Crystal record: ScAl2Ga2N5 (Imm2)

ScAl2Ga2N5 was modelled from ScIn2Ga2N5 (Imm2; itself made from InN by substitution) by replacing In by Al.

We optimised the atoms and lattice with plane-wave PBEsol in VASP, keeping the symmetry. We then ran the hybrid HSE06 (VASP) on the result. For comparison we relaxed it with the machine-learned potential PET-OMAD-S.

Computing times, on virtual CPUs of a shared Intel Xeon server
Method | k-points | One run
PBEsol (VASP) | 8×8×8 | 3.1 min on 1 CPU
r2SCAN (VASP) | 8×8×8 | 3.4 min on 2 CPUs
mTASK (VASP) | 8×8×8 | 32 min on 1 CPU
HSE06 (VASP) | 5×5×5 | 19 min on 16 CPUs
PET-OMAD-S | n/a | under 1 s on 1 CPU
One run is the wall time to compute the 10-atom cell from scratch, at fixed geometry with those k-points, plus any analysis of its bands, orbitals and charges, which differs between methods.

The crystal is orthorhombic (Imm2). Its primitive cell in JSON:
{"lattice_angstrom": [[0.0, -3.1954, 0.0], [-3.1962, 0.0, 0.0], [1.5981, -1.5977, -11.3041]], "species": ["N", "N", "N", "N", "N", "Sc", "Ga", "Ga", "Al", "Al"], "fractional": [[0.8411, 0.6589, 0.3179], [0.2481, 0.2519, 0.5039], [0.6481, 0.8519, 0.7039], [0.0564, 0.4436, 0.8872], [0.4562, 0.0438, 0.0876], [0.3989, 0.6011, 0.2021], [0.0063, 0.9937, 0.9873], [0.1982, 0.8018, 0.6036], [0.7944, 0.2056, 0.4112], [0.6023, 0.3977, 0.7954]]}

At 0 K, PBEsol finds no imaginary vibration at the zone centre.

Property | Method and value
Band gap (eV) | PBEsol gives 2.55, HSE06 gives 3.88
Formation energy (eV/atom) | PBEsol gives −1.145, PET-OMAD-S gives −1.141
Volume per atom (Å³) | PBEsol gives 11.54, PET-OMAD-S gives 11.54
Bulk modulus (GPa) | PBEsol gives 182, PET-OMAD-S gives 177
Harmonic-mean electron mass (m_e) | PBEsol gives 0.289

In PBEsol the gap is indirect; the valence edge is mainly N p.